Relaxed structures: Ta2Nb4C3N3

In Ta2Nb4C3N3, every Nb atom was replaced by Ti, V or Mo. Each began in the structure of Ta2Nb4C3N3, and the atoms and the lattice relaxed within its symmetry.

Ta2Nb4C3N3 (P3m1), relaxed in r2SCAN (our DFT code):
{"group": "P3m1", "cell": {"a": 3.028, "c": 16.463}, "sites": [["C", "1a", 0, 0, 0.4986], ["C", "1a", 0, 0, 0.6683], ["C", "1a", 0, 0, 0.9996], ["N", "1a", 0, 0, 0.1685], ["N", "1a", 0, 0, 0.3328], ["N", "1a", 0, 0, 0.8322], ["Nb", "1b", "1/3", "2/3", 0.0807], ["Nb", "1c", "2/3", "1/3", 0.25], ["Nb", "1c", "2/3", "1/3", 0.5835], ["Nb", "1c", "2/3", "1/3", 0.9183], ["Ta", "1b", "1/3", "2/3", 0.4205], ["Ta", "1b", "1/3", "2/3", 0.7472]]}

Ta2Nb4C3N3 (P3m1), relaxed in PBEsol (our DFT code):
{"group": "P3m1", "cell": {"a": 3.014, "c": 16.311}, "sites": [["C", "1a", 0, 0, 0.4986], ["C", "1a", 0, 0, 0.6682], ["C", "1a", 0, 0, 0.9998], ["N", "1a", 0, 0, 0.1684], ["N", "1a", 0, 0, 0.3323], ["N", "1a", 0, 0, 0.8327], ["Nb", "1b", "1/3", "2/3", 0.0811], ["Nb", "1c", "2/3", "1/3", 0.2498], ["Nb", "1c", "2/3", "1/3", 0.5834], ["Nb", "1c", "2/3", "1/3", 0.9182], ["Ta", "1b", "1/3", "2/3", 0.4198], ["Ta", "1b", "1/3", "2/3", 0.7477]]}

Ta2Nb4C3N3 (P3m1), relaxed in vdW-DF-cx (Quantum ESPRESSO):
{"group": "P3m1", "cell": {"a": 3.017, "c": 16.372}, "sites": [["C", "1a", 0, 0, 0.4987], ["C", "1a", 0, 0, 0.6681], ["C", "1a", 0, 0, 0.9998], ["N", "1a", 0, 0, 0.1683], ["N", "1a", 0, 0, 0.3324], ["N", "1a", 0, 0, 0.8327], ["Nb", "1b", "1/3", "2/3", 0.0811], ["Nb", "1c", "2/3", "1/3", 0.2499], ["Nb", "1c", "2/3", "1/3", 0.5834], ["Nb", "1c", "2/3", "1/3", 0.9182], ["Ta", "1b", "1/3", "2/3", 0.4199], ["Ta", "1b", "1/3", "2/3", 0.7476]]}

Ta2Nb4C3N3 (P3m1), relaxed in rMS-RPBEl (VASP):
{"group": "P3m1", "cell": {"a": 3.029, "c": 16.44}, "sites": [["C", "1a", 0, 0, 0.4987], ["C", "1a", 0, 0, 0.6681], ["C", "1a", 0, 0, 0.9997], ["N", "1a", 0, 0, 0.1685], ["N", "1a", 0, 0, 0.3324], ["N", "1a", 0, 0, 0.8326], ["Nb", "1b", "1/3", "2/3", 0.0807], ["Nb", "1c", "2/3", "1/3", 0.2499], ["Nb", "1c", "2/3", "1/3", 0.5834], ["Nb", "1c", "2/3", "1/3", 0.9185], ["Ta", "1b", "1/3", "2/3", 0.4204], ["Ta", "1b", "1/3", "2/3", 0.7471]]}

Ta2Nb4C3N3 (P3m1), relaxed in r2SCAN+SOC (our DFT code):
{"group": "P3m1", "cell": {"a": 3.028, "c": 16.462}, "sites": [["C", "1a", 0, 0, 0.4985], ["C", "1a", 0, 0, 0.6683], ["C", "1a", 0, 0, 0.9996], ["N", "1a", 0, 0, 0.1685], ["N", "1a", 0, 0, 0.3328], ["N", "1a", 0, 0, 0.8322], ["Nb", "1b", "1/3", "2/3", 0.0807], ["Nb", "1c", "2/3", "1/3", 0.2501], ["Nb", "1c", "2/3", "1/3", 0.5835], ["Nb", "1c", "2/3", "1/3", 0.9183], ["Ta", "1b", "1/3", "2/3", 0.4205], ["Ta", "1b", "1/3", "2/3", 0.7471]]}

Ta2Nb4C3N3 (P3m1), relaxed in HSE06 (our DFT code):
{"group": "P3m1", "cell": {"a": 3.015, "c": 16.342}, "sites": [["C", "1a", 0, 0, 0.4989], ["C", "1a", 0, 0, 0.6681], ["C", "1a", 0, 0, 0.9996], ["N", "1a", 0, 0, 0.1683], ["N", "1a", 0, 0, 0.3323], ["N", "1a", 0, 0, 0.8327], ["Nb", "1b", "1/3", "2/3", 0.0808], ["Nb", "1c", "2/3", "1/3", 0.2498], ["Nb", "1c", "2/3", "1/3", 0.5834], ["Nb", "1c", "2/3", "1/3", 0.9184], ["Ta", "1b", "1/3", "2/3", 0.4204], ["Ta", "1b", "1/3", "2/3", 0.7474]]}

Ta2Ti4C3N3 (P3m1), relaxed in PBEsol (our DFT code):
{"group": "P3m1", "cell": {"a": 2.995, "c": 15.476}, "sites": [["C", "1a", 0, 0, 0.0021], ["C", "1a", 0, 0, 0.5001], ["C", "1a", 0, 0, 0.6656], ["N", "1a", 0, 0, 0.1666], ["N", "1a", 0, 0, 0.3285], ["N", "1a", 0, 0, 0.8366], ["Ta", "1b", "1/3", "2/3", 0.4176], ["Ta", "1b", "1/3", "2/3", 0.7488], ["Ti", "1b", "1/3", "2/3", 0.0828], ["Ti", "1c", "2/3", "1/3", 0.244], ["Ti", "1c", "2/3", "1/3", 0.5837], ["Ti", "1c", "2/3", "1/3", 0.9237]]}

Ta2Ti4C3N3 (P3m1), relaxed in r2SCAN+SOC (our DFT code):
{"group": "P3m1", "cell": {"a": 3.009, "c": 15.619}, "sites": [["C", "1a", 0, 0, 0.0019], ["C", "1a", 0, 0, 0.4997], ["C", "1a", 0, 0, 0.6659], ["N", "1a", 0, 0, 0.167], ["N", "1a", 0, 0, 0.3288], ["N", "1a", 0, 0, 0.8362], ["Ta", "1b", "1/3", "2/3", 0.4179], ["Ta", "1b", "1/3", "2/3", 0.7485], ["Ti", "1b", "1/3", "2/3", 0.0824], ["Ti", "1c", "2/3", "1/3", 0.2444], ["Ti", "1c", "2/3", "1/3", 0.5837], ["Ti", "1c", "2/3", "1/3", 0.9238]]}

Ta2Ti4C3N3 (P3m1), relaxed in HSE06 (our DFT code):
{"group": "P3m1", "cell": {"a": 2.997, "c": 15.522}, "sites": [["C", "1a", 0, 0, 0.002], ["C", "1a", 0, 0, 0.4998], ["C", "1a", 0, 0, 0.6655], ["N", "1a", 0, 0, 0.167], ["N", "1a", 0, 0, 0.3281], ["N", "1a", 0, 0, 0.8368], ["Ta", "1b", "1/3", "2/3", 0.4176], ["Ta", "1b", "1/3", "2/3", 0.7487], ["Ti", "1b", "1/3", "2/3", 0.0827], ["Ti", "1c", "2/3", "1/3", 0.2442], ["Ti", "1c", "2/3", "1/3", 0.5836], ["Ti", "1c", "2/3", "1/3", 0.924]]}

Ta2V4C3N3 (P3m1), relaxed in PBEsol (our DFT code):
{"group": "P3m1", "cell": {"a": 2.89, "c": 15.44}, "sites": [["C", "1a", 0, 0, 0.0026], ["C", "1a", 0, 0, 0.5043], ["C", "1a", 0, 0, 0.6627], ["N", "1a", 0, 0, 0.1646], ["N", "1a", 0, 0, 0.3242], ["N", "1a", 0, 0, 0.8416], ["Ta", "1b", "1/3", "2/3", 0.4175], ["Ta", "1b", "1/3", "2/3", 0.7501], ["V", "1b", "1/3", "2/3", 0.0805], ["V", "1c", "2/3", "1/3", 0.2436], ["V", "1c", "2/3", "1/3", 0.5836], ["V", "1c", "2/3", "1/3", 0.9245]]}

Ta2V4C3N3 (P3m1), relaxed in r2SCAN+SOC (our DFT code):
{"group": "P3m1", "cell": {"a": 2.904, "c": 15.565}, "sites": [["C", "1a", 0, 0, 0.0024], ["C", "1a", 0, 0, 0.5042], ["C", "1a", 0, 0, 0.6629], ["N", "1a", 0, 0, 0.1648], ["N", "1a", 0, 0, 0.325], ["N", "1a", 0, 0, 0.8409], ["Ta", "1b", "1/3", "2/3", 0.418], ["Ta", "1b", "1/3", "2/3", 0.7497], ["V", "1b", "1/3", "2/3", 0.08], ["V", "1c", "2/3", "1/3", 0.2437], ["V", "1c", "2/3", "1/3", 0.5837], ["V", "1c", "2/3", "1/3", 0.9247]]}

Ta2V4C3N3 (P3m1), relaxed in HSE06 (our DFT code):
{"group": "P3m1", "cell": {"a": 2.884, "c": 15.485}, "sites": [["C", "1a", 0, 0, 0.0023], ["C", "1a", 0, 0, 0.5051], ["C", "1a", 0, 0, 0.662], ["N", "1a", 0, 0, 0.1649], ["N", "1a", 0, 0, 0.3246], ["N", "1a", 0, 0, 0.8411], ["Ta", "1b", "1/3", "2/3", 0.4181], ["Ta", "1b", "1/3", "2/3", 0.7496], ["V", "1b", "1/3", "2/3", 0.0799], ["V", "1c", "2/3", "1/3", 0.2438], ["V", "1c", "2/3", "1/3", 0.5839], ["V", "1c", "2/3", "1/3", 0.9246]]}

Ta2Mo4C3N3 (P3m1), relaxed in PBEsol (our DFT code):
{"group": "P3m1", "cell": {"a": 2.935, "c": 16.321}, "sites": [["C", "1a", 0, 0, 0.0016], ["C", "1a", 0, 0, 0.5016], ["C", "1a", 0, 0, 0.665], ["Mo", "1b", "1/3", "2/3", 0.0821], ["Mo", "1c", "2/3", "1/3", 0.2488], ["Mo", "1c", "2/3", "1/3", 0.5835], ["Mo", "1c", "2/3", "1/3", 0.9195], ["N", "1a", 0, 0, 0.1658], ["N", "1a", 0, 0, 0.3273], ["N", "1a", 0, 0, 0.838], ["Ta", "1b", "1/3", "2/3", 0.4181], ["Ta", "1b", "1/3", "2/3", 0.7487]]}

Ta2Mo4C3N3 (P3m1), relaxed in vdW-DF-cx (Quantum ESPRESSO):
{"group": "P3m1", "cell": {"a": 2.938, "c": 16.39}, "sites": [["C", "1a", 0, 0, 0.0015], ["C", "1a", 0, 0, 0.5017], ["C", "1a", 0, 0, 0.665], ["Mo", "1b", "1/3", "2/3", 0.082], ["Mo", "1c", "2/3", "1/3", 0.2488], ["Mo", "1c", "2/3", "1/3", 0.5835], ["Mo", "1c", "2/3", "1/3", 0.9194], ["N", "1a", 0, 0, 0.1658], ["N", "1a", 0, 0, 0.3274], ["N", "1a", 0, 0, 0.8381], ["Ta", "1b", "1/3", "2/3", 0.4182], ["Ta", "1b", "1/3", "2/3", 0.7487]]}

Ta2Mo4C3N3 (P3m1), relaxed in rMS-RPBEl (VASP):
{"group": "P3m1", "cell": {"a": 2.95, "c": 16.477}, "sites": [["C", "1a", 0, 0, 0.0014], ["C", "1a", 0, 0, 0.5017], ["C", "1a", 0, 0, 0.6651], ["Mo", "1b", "1/3", "2/3", 0.0816], ["Mo", "1c", "2/3", "1/3", 0.2489], ["Mo", "1c", "2/3", "1/3", 0.5836], ["Mo", "1c", "2/3", "1/3", 0.9195], ["N", "1a", 0, 0, 0.1657], ["N", "1a", 0, 0, 0.3274], ["N", "1a", 0, 0, 0.8379], ["Ta", "1b", "1/3", "2/3", 0.4189], ["Ta", "1b", "1/3", "2/3", 0.7481]]}

Ta2Mo4C3N3 (P3m1), relaxed in r2SCAN+SOC (our DFT code):
{"group": "P3m1", "cell": {"a": 2.945, "c": 16.503}, "sites": [["C", "1a", 0, 0, 0.0014], ["C", "1a", 0, 0, 0.5019], ["C", "1a", 0, 0, 0.6651], ["Mo", "1b", "1/3", "2/3", 0.0816], ["Mo", "1c", "2/3", "1/3", 0.2489], ["Mo", "1c", "2/3", "1/3", 0.5837], ["Mo", "1c", "2/3", "1/3", 0.9194], ["N", "1a", 0, 0, 0.1657], ["N", "1a", 0, 0, 0.3271], ["N", "1a", 0, 0, 0.8381], ["Ta", "1b", "1/3", "2/3", 0.419], ["Ta", "1b", "1/3", "2/3", 0.7482]]}

Ta2Mo4C3N3 (P3m1), relaxed in HSE06 (our DFT code):
{"group": "P3m1", "cell": {"a": 2.926, "c": 16.412}, "sites": [["C", "1a", 0, 0, 0.0016], ["C", "1a", 0, 0, 0.5025], ["C", "1a", 0, 0, 0.6647], ["Mo", "1b", "1/3", "2/3", 0.0819], ["Mo", "1c", "2/3", "1/3", 0.2483], ["Mo", "1c", "2/3", "1/3", 0.5839], ["Mo", "1c", "2/3", "1/3", 0.9195], ["N", "1a", 0, 0, 0.1652], ["N", "1a", 0, 0, 0.3258], ["N", "1a", 0, 0, 0.8393], ["Ta", "1b", "1/3", "2/3", 0.4187], ["Ta", "1b", "1/3", "2/3", 0.7486]]}

Ta2V4C3N3 (P3m1), held on the lattice of Ta2Nb4C3N3, relaxed in r2SCAN (our DFT code):
{"group": "P3m1", "cell": {"a": 3.028, "c": 16.462}, "sites": [["C", "1a", 0, 0, 0.0017], ["C", "1a", 0, 0, 0.5029], ["C", "1a", 0, 0, 0.6639], ["N", "1a", 0, 0, 0.1671], ["N", "1a", 0, 0, 0.3275], ["N", "1a", 0, 0, 0.8374], ["Ta", "1b", "1/3", "2/3", 0.4196], ["Ta", "1b", "1/3", "2/3", 0.748], ["V", "1b", "1/3", "2/3", 0.0785], ["V", "1c", "2/3", "1/3", 0.2448], ["V", "1c", "2/3", "1/3", 0.5838], ["V", "1c", "2/3", "1/3", 0.9248]]}

Ta2V4C3N3 (P3m1), held on the lattice of Ta2Nb4C3N3, relaxed in PBEsol (our DFT code):
{"group": "P3m1", "cell": {"a": 3.014, "c": 16.311}, "sites": [["C", "1a", 0, 0, 0.0019], ["C", "1a", 0, 0, 0.5031], ["C", "1a", 0, 0, 0.6637], ["N", "1a", 0, 0, 0.1666], ["N", "1a", 0, 0, 0.3267], ["N", "1a", 0, 0, 0.8384], ["Ta", "1b", "1/3", "2/3", 0.4192], ["Ta", "1b", "1/3", "2/3", 0.7484], ["V", "1b", "1/3", "2/3", 0.0791], ["V", "1c", "2/3", "1/3", 0.2446], ["V", "1c", "2/3", "1/3", 0.5837], ["V", "1c", "2/3", "1/3", 0.9246]]}

Ta2V4C3N3 (P3m1), held on the lattice of Ta2Nb4C3N3, relaxed in r2SCAN+SOC (our DFT code):
{"group": "P3m1", "cell": {"a": 3.028, "c": 16.463}, "sites": [["C", "1a", 0, 0, 0.0017], ["C", "1a", 0, 0, 0.5029], ["C", "1a", 0, 0, 0.6639], ["N", "1a", 0, 0, 0.1671], ["N", "1a", 0, 0, 0.3275], ["N", "1a", 0, 0, 0.8373], ["Ta", "1b", "1/3", "2/3", 0.4197], ["Ta", "1b", "1/3", "2/3", 0.748], ["V", "1b", "1/3", "2/3", 0.0785], ["V", "1c", "2/3", "1/3", 0.2448], ["V", "1c", "2/3", "1/3", 0.5838], ["V", "1c", "2/3", "1/3", 0.9248]]}

Ta2V4C3N3 (P3m1), held on the lattice of Ta2Nb4C3N3, relaxed in HSE06 (our DFT code):
{"group": "P3m1", "cell": {"a": 3.015, "c": 16.341}, "sites": [["C", "1a", 0, 0, 0.0016], ["C", "1a", 0, 0, 0.5041], ["C", "1a", 0, 0, 0.6627], ["N", "1a", 0, 0, 0.1672], ["N", "1a", 0, 0, 0.3276], ["N", "1a", 0, 0, 0.8371], ["Ta", "1b", "1/3", "2/3", 0.4198], ["Ta", "1b", "1/3", "2/3", 0.7478], ["V", "1b", "1/3", "2/3", 0.0785], ["V", "1c", "2/3", "1/3", 0.2449], ["V", "1c", "2/3", "1/3", 0.5839], ["V", "1c", "2/3", "1/3", 0.9249]]}
